Orthorhombic Pb2SnTe4 from first principles

Pb2SnTe4 was modelled from Sr2SnS4 (Ama2) by replacing Sr by Pb, then replacing S by Te.

How was it computed?
We optimised the atoms and lattice with plane-wave PBE in Quantum ESPRESSO, keeping the symmetry. We then ran the hybrid PBE0@PBE (GPAW) on the result.

Computing times, on virtual CPUs of a shared server
Method | k-points | One run
PBE (Quantum ESPRESSO) | 3×4×4 | not given
r2SCAN (GPAW) | 3×4×4 | 16 min on 8 CPUs
PBE0@PBE (GPAW) | 2×2×2 | 3.2 min on 4 CPUs
One run is the wall time to compute the 14-atom cell from scratch, at fixed geometry with those k-points, plus any analysis of its bands, orbitals and charges, which differs between methods.

A machine-learned potential finds that this structure, once disturbed, distorts and gains at least 13 meV per atom. The PBE0@PBE k-mesh misses a band edge, which was reached by a step of 0.33 eV along the PBE bands. Spin-orbit coupling is left out of the properties listed below, though the crystal holds Pb and Te.

Where are the atoms?
The crystal is orthorhombic (Ama2). Its primitive cell in POSCAR format:
Pb2SnTe4
1.0
-11.2658 0 0
0 5.7151 -4.0597
0 -5.7151 -4.0597
Te Pb Sn
8 4 2
Direct
0.4507 0.6489 0.1197
0.5493 0.1197 0.6489
0.0493 0.6489 0.1197
0.9507 0.1197 0.6489
0.25 0.3888 0.4991
0.75 0.4991 0.3888
0.75 0.9613 0.0621
0.25 0.0621 0.9613
0.5 0.2275 0.2275
0 0.2275 0.2275
0.25 0.8211 0.457
0.75 0.457 0.8211
0.25 0.4451 0.9145
0.75 0.9145 0.4451

What is known of its stability?
At 0 K, the machine-learned potential MACE-MPA-0 finds no imaginary vibration in a supercell of 56 atoms.

What does the calculation predict?
Method | Band gap (eV) | Formation energy (eV/atom) | Volume per atom (Å³)
PBE | 0.57 | −0.238 | 37.34
PBE0@PBE | 1.72 | n/a | n/a

In PBE the valence edge is mainly Te p; the conduction edge is mainly Te p and Sn s. AM05 in the program VASP disagrees on the volume per atom, giving 34.57 Å³.